Relaxed structures: Pb2TiSnO6

In Pb2TiSnO6 at 8 GPa, every Pb atom was replaced by Ca or Ba. Each began in the structure of Pb2TiSnO6, and the atoms and the lattice relaxed at 8 GPa within its symmetry.

Ca2TiSnO6 (I4/m), at 8 GPa, relaxed in PBEsol (VASP):
{"group": "I4/m", "cell": {"a": 5.367, "c": 7.86}, "sites": [["Ca", "4d", 0, 0.5, 0.25], ["O", "4e", 0, 0, 0.256], ["O", "8h", 0.1726, 0.3141, 0.5], ["Sn", "2a", 0, 0, 0], ["Ti", "2b", 0, 0, 0.5]]}
